Computed properties of Hf2Zr3Se10 (I4/mmm)

Hf2Zr3Se10 was built from Hf2Zr3O10 (I4/mmm; itself made from ZrO2 by substitution) by replacing O by Se.

VASP relaxed the cell in PBE, with PBE PAW potentials (Se, Zr_sv, Hf_pv), a 520 eV cutoff, Gaussian smearing of 0.1 eV. That geometry also served for LAK (VASP). A copy was also relaxed with the machine-learned potential MACE-MPA-0.

Computing times, on virtual CPUs of a shared server
Method | k-points | One run
PBE (VASP) | 7×7×7 | 3.6 min on 4 CPUs
LAK (VASP) | 7×7×7 | 8 min on 8 CPUs
MACE-MPA-0 | n/a | under 1 s on 1 CPU
One run is the wall time to compute the 15-atom cell from scratch, at fixed geometry with those k-points, plus any analysis of its bands, orbitals and charges, which differs between methods.

A machine-learned potential finds that this structure, once disturbed, distorts and gains at least 237 meV per atom. The density of states is a broadened average over interpolated bands, and can be 20% or more from the value at the Fermi level itself. The orbitals' densities at the program's own Fermi level add up to more than the PBE density of states. Two such values in three are over 10% too low, and some by half.

Method | Formation energy (eV/atom) | Volume per atom (Å³) | Density of states within 0.4 eV of E_F (states/eV per atom)
PBE | −0.992 | 23.76 | 0.41
MACE-MPA-0 | −1.021 | 23.66 | n/a
LAK | n/a | n/a | 0.26

It has no band gap in PBE, and the states at the Fermi level are mainly Se p and Zr d.

At 0 K, MACE-MPA-0 finds it unstable, with imaginary vibration at the zone centre (down to 26i cm⁻¹).

Tetragonal, I4/mmm (No. 139), with a = 4.655 Å, c = 32.900 Å
Se 8g (0, 1/2, 0.0504), 8g (0, 1/2, 0.1494), 4d (0, 1/2, 1/4)
Zr 2a (0, 0, 0), 4e (0, 0, 0.1999)
Hf 4e (0, 0, 0.4001)